Monoclinic CH7P7S4 from first principles

This crystal was built from CH7N7O4 (Pc) by replacing N by P, then replacing O by S.

How was it computed?
We optimised the atoms and lattice with plane-wave r2SCAN+D3(BJ) in our DFT code, keeping the symmetry. We then ran the hybrid HSE06+D3(BJ) (VASP) on the result.

Computing times, on virtual CPUs of a shared AMD EPYC server
Method | k-points | One run
r2SCAN+D3(BJ) (our DFT code) | 6×2×1 | 86 s on 2 CPUs
r2SCAN+D3(BJ) (VASP) | 6×2×1 | not given
r2SCAN+rVV10 (VASP) | 6×2×1 | not given
DD-RSH-CAM (VASP) | 3×1×1 | not given
HSE06+D3(BJ) (VASP) | 5×2×1 | not given
One run is the wall time to compute the 38-atom cell from scratch, at fixed geometry with those k-points, plus any analysis of its bands, orbitals and charges, which differs between methods. One run of DD-RSH-CAM (VASP) leaves out the run for its permittivity. Semilocal runs correct the energies, forces and stresses of HSE06+D3(BJ) (VASP) for a coarse k-mesh, and a single run's time leaves them out.

An atom moved by 1.0 Å as the cell relaxed, so its bonds may not be those that it was built with. The formation energy's elemental references include diamond-cubic C, orthorhombic P and the S8 molecule. The HSE06+D3(BJ) k-mesh is coarse, which can put its gap about 0.05 eV off.

What does the calculation predict?
Property | r2SCAN+D3(BJ) | HSE06+D3(BJ)
Band gap (eV) | 1.16 | 1.62
Formation energy (eV/atom) | 0.044 | n/a
Volume per atom (Å³) | 17.78 | n/a

In r2SCAN+D3(BJ) the gap is indirect; the valence edge is mainly P p and S p; the conduction edge is mainly C p and P p. The hybrid DD-RSH-CAM in the program VASP disagrees on the band gap, giving 2.42 eV. The machine-learned potential SevenNet-0+D3(BJ) has no result, as it relaxes the crystal to another structure.

What is known of its stability?
At 0 K, rVV10 in our DFT code finds no imaginary vibration at the zone centre. In r2SCAN+D3(BJ) it is unstable against its elements.

Where are the atoms?
Monoclinic, Pc (No. 7), with a = 4.124 Å, b = 8.822 Å, c = 18.984 Å, β = 101.9°
H 2a (0.522, 0.581, 0.0784), 2a (0.562, 0.241, 0.6616), 2a (0.430, 0.695, 0.2916), 2a (0.354, 0.461, 0.3174), 2a (0.187, 0.251, 0.2205), 2a (0.875, 0.240, 0.0668), 2a (0.296, 0.104, 0.0834)
C 2a (0.323, 0.516, 0.1894)
P 2a (0.865, 0.222, 0.3424), 2a (0.743, 0.250, 0.4445), 2a (0.897, 0.011, 0.8221), 2a (0.332, 0.654, 0.1224), 2a (0.205, 0.576, 0.2698), 2a (0.385, 0.324, 0.1779), 2a (0.216, 0.258, 0.0646)
S 2a (0.729, 0.467, 0.4600), 2a (0.648, 0.097, 0.5096), 2a (0.960, 0.034, 0.7233), 2a (0.893, 0.177, 0.8879)